Relaxed structures: Fe2CoPt

In Fe2CoPt, every Pt atom was replaced by Mn or Pd. Each began in the structure of Fe2CoPt, and the atoms and the lattice relaxed within its symmetry.

Fe2CoMn (R3m), held on the lattice of Fe2CoPt, spin-polarized, relaxed in PBE (VASP):
{"group": "R3m", "cell": {"a": 2.695, "c": 24.702}, "sites": [["Co", "3a", 0, 0, 0.0019], ["Fe", "3a", 0, 0, 0.4985], ["Fe", "3a", 0, 0, 0.7475], ["Mn", "3a", 0, 0, 0.2522]]}
